Relaxed structures: InGaAlP3

In InGaAlP3, one P atom in 15 (next to 2 Al and 2 In) was replaced by Si, Ge or Sb. All runs used one cell of 30 atoms, in which the atoms and the lattice relaxed.

Si substituting for P (next to 2 Al and 2 In) in InGaAlP3 (Imm2), 1 in 15, relaxed in PBEsol (Quantum ESPRESSO) (doubtful):
30
Lattice="7.8337 -3.98 0 3.9025 7.9315 0 -5.8681 -1.9757 8.483" pbc="T T T"
Ga -0.013 0.005 0.067
Ga 3.914 -0.006 0.077
Ga 7.841 -0.016 0.067
Ga 7.81 3.947 0.09
Ga 3.921 3.973 0.09
P 3.924 -1.982 1.396
P 7.831 -1.996 1.408
P 7.831 1.948 1.398
P 3.904 1.971 1.396
P 3.9 5.972 1.398
Al 1.957 -1.923 2.749
Al 5.871 1.911 2.749
Al 5.869 -2.025 2.764
Al 1.958 2.014 2.764
Al 1.948 5.95 2.761
Si 5.865 3.96 4.01
P 5.871 -0.059 4.076
P -1.981 -0.015 4.086
P 1.957 0.048 4.076
P 1.976 3.984 4.086
In 3.871 -3.984 5.698
In -0.006 -0.002 5.665
In 3.914 -0.006 5.672
In 0 3.97 5.665
In 3.957 3.973 5.698
P -3.909 -1.991 7.231
P 0 -1.972 7.231
P 3.935 -1.991 7.227
P -0.003 1.984 7.218
P 3.893 1.98 7.227

Ge substituting for P (next to 2 Al and 2 In) in InGaAlP3 (Imm2), 1 in 15, spin-polarized, relaxed in PBEsol (Quantum ESPRESSO):
30
Lattice="7.8156 -3.9792 0 3.9012 7.9453 0 -5.8584 -1.983 8.5087" pbc="T T T"
Ga -0.014 0.003 0.07
Ga 3.906 -0.003 0.068
Ga 7.827 -0.008 0.07
Ga 3.92 3.985 0.096
Ga 7.794 3.955 0.096
P 3.918 -1.977 1.392
P 7.814 -1.992 1.411
P 3.895 1.972 1.392
P 7.82 1.952 1.405
P 3.894 5.988 1.405
Al 1.957 -1.894 2.741
Al 5.856 1.888 2.741
Al 5.854 -2.026 2.77
Al 1.959 2.021 2.77
Al 1.949 5.96 2.775
Ge 5.857 3.97 3.983
P 5.863 -0.065 4.091
P -1.997 -0.017 4.099
P 1.95 0.06 4.091
P 1.994 3.991 4.099
In 3.857 -3.983 5.745
In -0.015 0.002 5.679
In 3.906 -0.003 5.689
In 0.013 3.972 5.679
In 3.956 3.978 5.745
P -0.001 1.987 7.239
P -3.907 -2.007 7.252
P 0.003 -1.965 7.252
P 3.929 -1.982 7.257
P 3.884 1.977 7.257

Sb substituting for P (next to 2 Al and 2 In) in InGaAlP3 (Imm2), 1 in 15, relaxed in PBEsol (Quantum ESPRESSO):
30
Lattice="7.9348 -3.9837 0 3.967 7.9667 0 -5.9509 -1.9915 8.477" pbc="T T T"
Ga 7.912 -3.963 0.052
Ga 3.967 0 0.067
Ga 7.957 -0.021 0.052
Ga 3.996 4.007 0.088
Ga 7.906 3.959 0.088
P 3.996 -1.986 1.387
P 7.935 -1.992 1.408
P 3.939 1.986 1.387
P 7.946 1.95 1.393
P 3.956 6.016 1.393
Al 1.994 -1.811 2.659
Al 5.94 1.811 2.659
Al 5.955 -2.04 2.757
Al 1.98 2.039 2.757
Al 1.983 5.975 2.759
P 5.927 -0.08 4.078
P -1.936 -0.025 4.082
P 2.007 0.08 4.078
P 1.935 4.008 4.082
Sb 5.951 3.983 4.085
In 0.036 0.001 5.646
In -0.037 3.982 5.646
In 3.967 0 5.66
In 4.117 -3.991 5.763
In 3.817 3.991 5.763
P -3.963 -2.028 7.239
P -0.004 -1.955 7.239
P 4.009 -1.973 7.243
P 0 1.992 7.21
P 3.925 1.972 7.243
